Relaxed structures: NiPdIn2

Biaxial strain was applied to NiPdIn2 in the (001) plane. Positive strain is tensile. Indices refer to the conventional cell of the ordered crystal (Pmm2). On the cubic axes of the simpler crystal in which Pd and Ni aren't told apart, (001) is of the type {110}. The atoms and the rest of the lattice relaxed, so that the only stress is the imposed one.

NiPdIn2 (Pmm2), relaxed in GAM (VASP):
{"group": "Pmm2", "cell": {"a": 3.265, "b": 4.611, "c": 13.784}, "sites": [["In", "1c", 0.5, 0, 0.16], ["In", "1c", 0.5, 0, 0.503], ["In", "1c", 0.5, 0, 0.8215], ["In", "1d", 0.5, 0.5, 0.3196], ["In", "1d", 0.5, 0.5, 0.6673], ["In", "1d", 0.5, 0.5, 0.9928], ["Ni", "1a", 0, 0, 0.6623], ["Ni", "1b", 0, 0.5, 0.1559], ["Ni", "1b", 0, 0.5, 0.83], ["Pd", "1a", 0, 0, 0.3323], ["Pd", "1a", 0, 0, 0.9901], ["Pd", "1b", 0, 0.5, 0.4935]]}

NiPdIn2 (Pmm2), relaxed in r2SCAN+rVV10 (our DFT code):
{"group": "Pmm2", "cell": {"a": 3.196, "b": 4.5, "c": 13.438}, "sites": [["In", "1c", 0.5, 0, 0.1599], ["In", "1c", 0.5, 0, 0.5045], ["In", "1c", 0.5, 0, 0.8209], ["In", "1d", 0.5, 0.5, 0.318], ["In", "1d", 0.5, 0.5, 0.6681], ["In", "1d", 0.5, 0.5, 0.9925], ["Ni", "1a", 0, 0, 0.663], ["Ni", "1b", 0, 0.5, 0.1543], ["Ni", "1b", 0, 0.5, 0.8306], ["Pd", "1a", 0, 0, 0.334], ["Pd", "1a", 0, 0, 0.9891], ["Pd", "1b", 0, 0.5, 0.4932]]}

NiPdIn2 (Pmm2), relaxed in HSE06 (our DFT code):
{"group": "Pmm2", "cell": {"a": 3.246, "b": 4.499, "c": 13.439}, "sites": [["In", "1c", 0.5, 0, 0.1597], ["In", "1c", 0.5, 0, 0.5045], ["In", "1c", 0.5, 0, 0.8203], ["In", "1d", 0.5, 0.5, 0.3176], ["In", "1d", 0.5, 0.5, 0.6685], ["In", "1d", 0.5, 0.5, 0.9933], ["Ni", "1a", 0, 0, 0.6625], ["Ni", "1b", 0, 0.5, 0.1546], ["Ni", "1b", 0, 0.5, 0.8316], ["Pd", "1a", 0, 0, 0.3342], ["Pd", "1a", 0, 0, 0.9882], ["Pd", "1b", 0, 0.5, 0.4931]]}

NiPdIn2 (Pmm2), -1% biaxial strain in the (001) plane, relaxed in r2SCAN (our DFT code):
{"group": "Pmm2", "cell": {"a": 3.182, "b": 4.473, "c": 13.633}, "sites": [["In", "1c", 0.5, 0, 0.1599], ["In", "1c", 0.5, 0, 0.5053], ["In", "1c", 0.5, 0, 0.8209], ["In", "1d", 0.5, 0.5, 0.3172], ["In", "1d", 0.5, 0.5, 0.6681], ["In", "1d", 0.5, 0.5, 0.9924], ["Ni", "1a", 0, 0, 0.6635], ["Ni", "1b", 0, 0.5, 0.1536], ["Ni", "1b", 0, 0.5, 0.8307], ["Pd", "1a", 0, 0, 0.3353], ["Pd", "1a", 0, 0, 0.9889], ["Pd", "1b", 0, 0.5, 0.4924]]}

NiPdIn2 (Pmm2), -1% biaxial strain in the (001) plane, relaxed in PBEsol (our DFT code):
{"group": "Pmm2", "cell": {"a": 3.166, "b": 4.449, "c": 13.552}, "sites": [["In", "1c", 0.5, 0, 0.1602], ["In", "1c", 0.5, 0, 0.5051], ["In", "1c", 0.5, 0, 0.821], ["In", "1d", 0.5, 0.5, 0.3173], ["In", "1d", 0.5, 0.5, 0.6679], ["In", "1d", 0.5, 0.5, 0.9925], ["Ni", "1a", 0, 0, 0.6634], ["Ni", "1b", 0, 0.5, 0.1536], ["Ni", "1b", 0, 0.5, 0.8307], ["Pd", "1a", 0, 0, 0.3353], ["Pd", "1a", 0, 0, 0.989], ["Pd", "1b", 0, 0.5, 0.4922]]}

NiPdIn2 (Pmm2), -1% biaxial strain in the (001) plane, relaxed in GAM (VASP):
{"group": "Pmm2", "cell": {"a": 3.232, "b": 4.565, "c": 13.871}, "sites": [["In", "1c", 0.5, 0, 0.1602], ["In", "1c", 0.5, 0, 0.5033], ["In", "1c", 0.5, 0, 0.8215], ["In", "1d", 0.5, 0.5, 0.3191], ["In", "1d", 0.5, 0.5, 0.6672], ["In", "1d", 0.5, 0.5, 0.9926], ["Ni", "1a", 0, 0, 0.6624], ["Ni", "1b", 0, 0.5, 0.1554], ["Ni", "1b", 0, 0.5, 0.8301], ["Pd", "1a", 0, 0, 0.3329], ["Pd", "1a", 0, 0, 0.9904], ["Pd", "1b", 0, 0.5, 0.4931]]}

NiPdIn2 (Pmm2), -1% biaxial strain in the (001) plane, relaxed in r2SCAN+rVV10 (our DFT code):
{"group": "Pmm2", "cell": {"a": 3.164, "b": 4.456, "c": 13.577}, "sites": [["In", "1c", 0.5, 0, 0.1601], ["In", "1c", 0.5, 0, 0.5053], ["In", "1c", 0.5, 0, 0.821], ["In", "1d", 0.5, 0.5, 0.3172], ["In", "1d", 0.5, 0.5, 0.668], ["In", "1d", 0.5, 0.5, 0.9924], ["Ni", "1a", 0, 0, 0.6634], ["Ni", "1b", 0, 0.5, 0.1537], ["Ni", "1b", 0, 0.5, 0.8307], ["Pd", "1a", 0, 0, 0.3352], ["Pd", "1a", 0, 0, 0.9891], ["Pd", "1b", 0, 0.5, 0.4923]]}

NiPdIn2 (Pmm2), -1% biaxial strain in the (001) plane, relaxed in HSE06 (our DFT code):
{"group": "Pmm2", "cell": {"a": 3.213, "b": 4.455, "c": 13.583}, "sites": [["In", "1c", 0.5, 0, 0.1595], ["In", "1c", 0.5, 0, 0.5053], ["In", "1c", 0.5, 0, 0.8203], ["In", "1d", 0.5, 0.5, 0.3168], ["In", "1d", 0.5, 0.5, 0.6685], ["In", "1d", 0.5, 0.5, 0.9934], ["Ni", "1a", 0, 0, 0.6629], ["Ni", "1b", 0, 0.5, 0.1544], ["Ni", "1b", 0, 0.5, 0.8319], ["Pd", "1a", 0, 0, 0.3354], ["Pd", "1a", 0, 0, 0.9876], ["Pd", "1b", 0, 0.5, 0.4921]]}

NiPdIn2 (Pmm2), -0.5% biaxial strain in the (001) plane, relaxed in r2SCAN (our DFT code):
{"group": "Pmm2", "cell": {"a": 3.198, "b": 4.495, "c": 13.562}, "sites": [["In", "1c", 0.5, 0, 0.1599], ["In", "1c", 0.5, 0, 0.5049], ["In", "1c", 0.5, 0, 0.8209], ["In", "1d", 0.5, 0.5, 0.3176], ["In", "1d", 0.5, 0.5, 0.6682], ["In", "1d", 0.5, 0.5, 0.9925], ["Ni", "1a", 0, 0, 0.6633], ["Ni", "1b", 0, 0.5, 0.154], ["Ni", "1b", 0, 0.5, 0.8306], ["Pd", "1a", 0, 0, 0.3346], ["Pd", "1a", 0, 0, 0.9889], ["Pd", "1b", 0, 0.5, 0.4928]]}

NiPdIn2 (Pmm2), -0.5% biaxial strain in the (001) plane, relaxed in PBEsol (our DFT code):
{"group": "Pmm2", "cell": {"a": 3.182, "b": 4.472, "c": 13.484}, "sites": [["In", "1c", 0.5, 0, 0.1601], ["In", "1c", 0.5, 0, 0.5047], ["In", "1c", 0.5, 0, 0.8209], ["In", "1d", 0.5, 0.5, 0.3178], ["In", "1d", 0.5, 0.5, 0.668], ["In", "1d", 0.5, 0.5, 0.9925], ["Ni", "1a", 0, 0, 0.663], ["Ni", "1b", 0, 0.5, 0.1539], ["Ni", "1b", 0, 0.5, 0.8308], ["Pd", "1a", 0, 0, 0.3347], ["Pd", "1a", 0, 0, 0.989], ["Pd", "1b", 0, 0.5, 0.4928]]}

NiPdIn2 (Pmm2), -0.5% biaxial strain in the (001) plane, relaxed in GAM (VASP):
{"group": "Pmm2", "cell": {"a": 3.248, "b": 4.588, "c": 13.828}, "sites": [["In", "1c", 0.5, 0, 0.1601], ["In", "1c", 0.5, 0, 0.5032], ["In", "1c", 0.5, 0, 0.8215], ["In", "1d", 0.5, 0.5, 0.3194], ["In", "1d", 0.5, 0.5, 0.6672], ["In", "1d", 0.5, 0.5, 0.9927], ["Ni", "1a", 0, 0, 0.6624], ["Ni", "1b", 0, 0.5, 0.1557], ["Ni", "1b", 0, 0.5, 0.8301], ["Pd", "1a", 0, 0, 0.3326], ["Pd", "1a", 0, 0, 0.9901], ["Pd", "1b", 0, 0.5, 0.4933]]}

NiPdIn2 (Pmm2), -0.5% biaxial strain in the (001) plane, relaxed in r2SCAN+rVV10 (our DFT code):
{"group": "Pmm2", "cell": {"a": 3.18, "b": 4.478, "c": 13.507}, "sites": [["In", "1c", 0.5, 0, 0.16], ["In", "1c", 0.5, 0, 0.5049], ["In", "1c", 0.5, 0, 0.8209], ["In", "1d", 0.5, 0.5, 0.3177], ["In", "1d", 0.5, 0.5, 0.6681], ["In", "1d", 0.5, 0.5, 0.9925], ["Ni", "1a", 0, 0, 0.6632], ["Ni", "1b", 0, 0.5, 0.154], ["Ni", "1b", 0, 0.5, 0.8306], ["Pd", "1a", 0, 0, 0.3346], ["Pd", "1a", 0, 0, 0.9891], ["Pd", "1b", 0, 0.5, 0.4928]]}

NiPdIn2 (Pmm2), -0.5% biaxial strain in the (001) plane, relaxed in HSE06 (our DFT code):
{"group": "Pmm2", "cell": {"a": 3.229, "b": 4.477, "c": 13.512}, "sites": [["In", "1c", 0.5, 0, 0.1596], ["In", "1c", 0.5, 0, 0.5049], ["In", "1c", 0.5, 0, 0.8203], ["In", "1d", 0.5, 0.5, 0.3172], ["In", "1d", 0.5, 0.5, 0.6685], ["In", "1d", 0.5, 0.5, 0.9934], ["Ni", "1a", 0, 0, 0.6627], ["Ni", "1b", 0, 0.5, 0.1545], ["Ni", "1b", 0, 0.5, 0.8318], ["Pd", "1a", 0, 0, 0.3348], ["Pd", "1a", 0, 0, 0.9879], ["Pd", "1b", 0, 0.5, 0.4925]]}

NiPdIn2 (Pmm2), +0.5% biaxial strain in the (001) plane, relaxed in r2SCAN (our DFT code):
{"group": "Pmm2", "cell": {"a": 3.23, "b": 4.54, "c": 13.424}, "sites": [["In", "1c", 0.5, 0, 0.1598], ["In", "1c", 0.5, 0, 0.5043], ["In", "1c", 0.5, 0, 0.8208], ["In", "1d", 0.5, 0.5, 0.3183], ["In", "1d", 0.5, 0.5, 0.6683], ["In", "1d", 0.5, 0.5, 0.9925], ["Ni", "1a", 0, 0, 0.6629], ["Ni", "1b", 0, 0.5, 0.1544], ["Ni", "1b", 0, 0.5, 0.8305], ["Pd", "1a", 0, 0, 0.3336], ["Pd", "1a", 0, 0, 0.989], ["Pd", "1b", 0, 0.5, 0.4937]]}

NiPdIn2 (Pmm2), +0.5% biaxial strain in the (001) plane, relaxed in PBEsol (our DFT code):
{"group": "Pmm2", "cell": {"a": 3.214, "b": 4.516, "c": 13.346}, "sites": [["In", "1c", 0.5, 0, 0.16], ["In", "1c", 0.5, 0, 0.504], ["In", "1c", 0.5, 0, 0.8208], ["In", "1d", 0.5, 0.5, 0.3185], ["In", "1d", 0.5, 0.5, 0.6682], ["In", "1d", 0.5, 0.5, 0.9926], ["Ni", "1a", 0, 0, 0.6627], ["Ni", "1b", 0, 0.5, 0.1544], ["Ni", "1b", 0, 0.5, 0.8307], ["Pd", "1a", 0, 0, 0.3337], ["Pd", "1a", 0, 0, 0.9891], ["Pd", "1b", 0, 0.5, 0.4937]]}

NiPdIn2 (Pmm2), +0.5% biaxial strain in the (001) plane, relaxed in GAM (VASP):
{"group": "Pmm2", "cell": {"a": 3.281, "b": 4.635, "c": 13.743}, "sites": [["In", "1c", 0.5, 0, 0.16], ["In", "1c", 0.5, 0, 0.5028], ["In", "1c", 0.5, 0, 0.8215], ["In", "1d", 0.5, 0.5, 0.3198], ["In", "1d", 0.5, 0.5, 0.6673], ["In", "1d", 0.5, 0.5, 0.9927], ["Ni", "1a", 0, 0, 0.6623], ["Ni", "1b", 0, 0.5, 0.156], ["Ni", "1b", 0, 0.5, 0.83], ["Pd", "1a", 0, 0, 0.332], ["Pd", "1a", 0, 0, 0.9901], ["Pd", "1b", 0, 0.5, 0.4937]]}

NiPdIn2 (Pmm2), +0.5% biaxial strain in the (001) plane, relaxed in r2SCAN+rVV10 (our DFT code):
{"group": "Pmm2", "cell": {"a": 3.212, "b": 4.523, "c": 13.371}, "sites": [["In", "1c", 0.5, 0, 0.1599], ["In", "1c", 0.5, 0, 0.5042], ["In", "1c", 0.5, 0, 0.8208], ["In", "1d", 0.5, 0.5, 0.3183], ["In", "1d", 0.5, 0.5, 0.6682], ["In", "1d", 0.5, 0.5, 0.9925], ["Ni", "1a", 0, 0, 0.6629], ["Ni", "1b", 0, 0.5, 0.1545], ["Ni", "1b", 0, 0.5, 0.8305], ["Pd", "1a", 0, 0, 0.3336], ["Pd", "1a", 0, 0, 0.9892], ["Pd", "1b", 0, 0.5, 0.4936]]}

NiPdIn2 (Pmm2), +0.5% biaxial strain in the (001) plane, relaxed in HSE06 (our DFT code):
{"group": "Pmm2", "cell": {"a": 3.261, "b": 4.522, "c": 13.368}, "sites": [["In", "1c", 0.5, 0, 0.1598], ["In", "1c", 0.5, 0, 0.5041], ["In", "1c", 0.5, 0, 0.8203], ["In", "1d", 0.5, 0.5, 0.318], ["In", "1d", 0.5, 0.5, 0.6685], ["In", "1d", 0.5, 0.5, 0.9933], ["Ni", "1a", 0, 0, 0.6624], ["Ni", "1b", 0, 0.5, 0.1547], ["Ni", "1b", 0, 0.5, 0.8314], ["Pd", "1a", 0, 0, 0.3337], ["Pd", "1a", 0, 0, 0.9885], ["Pd", "1b", 0, 0.5, 0.4936]]}

NiPdIn2 (Pmm2), +1% biaxial strain in the (001) plane, relaxed in r2SCAN (our DFT code):
{"group": "Pmm2", "cell": {"a": 3.246, "b": 4.563, "c": 13.353}, "sites": [["In", "1c", 0.5, 0, 0.1598], ["In", "1c", 0.5, 0, 0.504], ["In", "1c", 0.5, 0, 0.8208], ["In", "1d", 0.5, 0.5, 0.3186], ["In", "1d", 0.5, 0.5, 0.6683], ["In", "1d", 0.5, 0.5, 0.9926], ["Ni", "1a", 0, 0, 0.6628], ["Ni", "1b", 0, 0.5, 0.1546], ["Ni", "1b", 0, 0.5, 0.8304], ["Pd", "1a", 0, 0, 0.3332], ["Pd", "1a", 0, 0, 0.9892], ["Pd", "1b", 0, 0.5, 0.4941]]}

NiPdIn2 (Pmm2), +1% biaxial strain in the (001) plane, relaxed in PBEsol (our DFT code):
{"group": "Pmm2", "cell": {"a": 3.23, "b": 4.539, "c": 13.277}, "sites": [["In", "1c", 0.5, 0, 0.16], ["In", "1c", 0.5, 0, 0.5037], ["In", "1c", 0.5, 0, 0.8208], ["In", "1d", 0.5, 0.5, 0.3187], ["In", "1d", 0.5, 0.5, 0.6682], ["In", "1d", 0.5, 0.5, 0.9927], ["Ni", "1a", 0, 0, 0.6625], ["Ni", "1b", 0, 0.5, 0.1546], ["Ni", "1b", 0, 0.5, 0.8306], ["Pd", "1a", 0, 0, 0.3332], ["Pd", "1a", 0, 0, 0.9892], ["Pd", "1b", 0, 0.5, 0.494]]}

NiPdIn2 (Pmm2), +1% biaxial strain in the (001) plane, relaxed in GAM (VASP):
{"group": "Pmm2", "cell": {"a": 3.297, "b": 4.658, "c": 13.7}, "sites": [["In", "1c", 0.5, 0, 0.1599], ["In", "1c", 0.5, 0, 0.5026], ["In", "1c", 0.5, 0, 0.8214], ["In", "1d", 0.5, 0.5, 0.32], ["In", "1d", 0.5, 0.5, 0.6673], ["In", "1d", 0.5, 0.5, 0.9927], ["Ni", "1a", 0, 0, 0.6622], ["Ni", "1b", 0, 0.5, 0.1561], ["Ni", "1b", 0, 0.5, 0.83], ["Pd", "1a", 0, 0, 0.3318], ["Pd", "1a", 0, 0, 0.9901], ["Pd", "1b", 0, 0.5, 0.494]]}

NiPdIn2 (Pmm2), +1% biaxial strain in the (001) plane, relaxed in r2SCAN+rVV10 (our DFT code):
{"group": "Pmm2", "cell": {"a": 3.228, "b": 4.546, "c": 13.302}, "sites": [["In", "1c", 0.5, 0, 0.1599], ["In", "1c", 0.5, 0, 0.504], ["In", "1c", 0.5, 0, 0.8208], ["In", "1d", 0.5, 0.5, 0.3186], ["In", "1d", 0.5, 0.5, 0.6682], ["In", "1d", 0.5, 0.5, 0.9926], ["Ni", "1a", 0, 0, 0.6628], ["Ni", "1b", 0, 0.5, 0.1547], ["Ni", "1b", 0, 0.5, 0.8304], ["Pd", "1a", 0, 0, 0.3331], ["Pd", "1a", 0, 0, 0.9893], ["Pd", "1b", 0, 0.5, 0.4939]]}

NiPdIn2 (Pmm2), +1% biaxial strain in the (001) plane, relaxed in HSE06 (our DFT code):
{"group": "Pmm2", "cell": {"a": 3.277, "b": 4.545, "c": 13.3}, "sites": [["In", "1c", 0.5, 0, 0.1598], ["In", "1c", 0.5, 0, 0.5039], ["In", "1c", 0.5, 0, 0.8203], ["In", "1d", 0.5, 0.5, 0.3183], ["In", "1d", 0.5, 0.5, 0.6685], ["In", "1d", 0.5, 0.5, 0.9932], ["Ni", "1a", 0, 0, 0.6623], ["Ni", "1b", 0, 0.5, 0.1548], ["Ni", "1b", 0, 0.5, 0.8312], ["Pd", "1a", 0, 0, 0.3333], ["Pd", "1a", 0, 0, 0.9887], ["Pd", "1b", 0, 0.5, 0.494]]}

NiPdIn2 (Pmm2), +1% biaxial strain in the (001) plane, other dimensions held, relaxed in r2SCAN (our DFT code):
{"group": "Pmm2", "cell": {"a": 3.246, "b": 4.563, "c": 13.494}, "sites": [["In", "1c", 0.5, 0, 0.1598], ["In", "1c", 0.5, 0, 0.5042], ["In", "1c", 0.5, 0, 0.8208], ["In", "1d", 0.5, 0.5, 0.3184], ["In", "1d", 0.5, 0.5, 0.6683], ["In", "1d", 0.5, 0.5, 0.9925], ["Ni", "1a", 0, 0, 0.663], ["Ni", "1b", 0, 0.5, 0.1544], ["Ni", "1b", 0, 0.5, 0.8305], ["Pd", "1a", 0, 0, 0.3337], ["Pd", "1a", 0, 0, 0.989], ["Pd", "1b", 0, 0.5, 0.4937]]}

NiPdIn2 (Pmm2), +1% biaxial strain in the (001) plane, other dimensions held, relaxed in PBEsol (our DFT code):
{"group": "Pmm2", "cell": {"a": 3.23, "b": 4.539, "c": 13.416}, "sites": [["In", "1c", 0.5, 0, 0.16], ["In", "1c", 0.5, 0, 0.5039], ["In", "1c", 0.5, 0, 0.8208], ["In", "1d", 0.5, 0.5, 0.3186], ["In", "1d", 0.5, 0.5, 0.6681], ["In", "1d", 0.5, 0.5, 0.9926], ["Ni", "1a", 0, 0, 0.6626], ["Ni", "1b", 0, 0.5, 0.1543], ["Ni", "1b", 0, 0.5, 0.8307], ["Pd", "1a", 0, 0, 0.3337], ["Pd", "1a", 0, 0, 0.9891], ["Pd", "1b", 0, 0.5, 0.4938]]}

NiPdIn2 (Pmm2), +1% biaxial strain in the (001) plane, other dimensions held, relaxed in GAM (VASP):
{"group": "Pmm2", "cell": {"a": 3.297, "b": 4.658, "c": 13.783}, "sites": [["In", "1c", 0.5, 0, 0.1599], ["In", "1c", 0.5, 0, 0.5027], ["In", "1c", 0.5, 0, 0.8215], ["In", "1d", 0.5, 0.5, 0.32], ["In", "1d", 0.5, 0.5, 0.6672], ["In", "1d", 0.5, 0.5, 0.9928], ["Ni", "1a", 0, 0, 0.6622], ["Ni", "1b", 0, 0.5, 0.1561], ["Ni", "1b", 0, 0.5, 0.83], ["Pd", "1a", 0, 0, 0.3319], ["Pd", "1a", 0, 0, 0.9901], ["Pd", "1b", 0, 0.5, 0.4938]]}

NiPdIn2 (Pmm2), +1% biaxial strain in the (001) plane, other dimensions held, relaxed in r2SCAN+rVV10 (our DFT code):
{"group": "Pmm2", "cell": {"a": 3.228, "b": 4.546, "c": 13.439}, "sites": [["In", "1c", 0.5, 0, 0.1599], ["In", "1c", 0.5, 0, 0.5042], ["In", "1c", 0.5, 0, 0.8209], ["In", "1d", 0.5, 0.5, 0.3184], ["In", "1d", 0.5, 0.5, 0.6682], ["In", "1d", 0.5, 0.5, 0.9925], ["Ni", "1a", 0, 0, 0.6629], ["Ni", "1b", 0, 0.5, 0.1545], ["Ni", "1b", 0, 0.5, 0.8305], ["Pd", "1a", 0, 0, 0.3336], ["Pd", "1a", 0, 0, 0.9891], ["Pd", "1b", 0, 0.5, 0.4936]]}

NiPdIn2 (Pmm2), +1% biaxial strain in the (001) plane, other dimensions held, relaxed in HSE06 (our DFT code):
{"group": "Pmm2", "cell": {"a": 3.277, "b": 4.545, "c": 13.443}, "sites": [["In", "1c", 0.5, 0, 0.1597], ["In", "1c", 0.5, 0, 0.5041], ["In", "1c", 0.5, 0, 0.8203], ["In", "1d", 0.5, 0.5, 0.318], ["In", "1d", 0.5, 0.5, 0.6685], ["In", "1d", 0.5, 0.5, 0.9933], ["Ni", "1a", 0, 0, 0.6624], ["Ni", "1b", 0, 0.5, 0.1546], ["Ni", "1b", 0, 0.5, 0.8314], ["Pd", "1a", 0, 0, 0.3339], ["Pd", "1a", 0, 0, 0.9883], ["Pd", "1b", 0, 0.5, 0.4936]]}
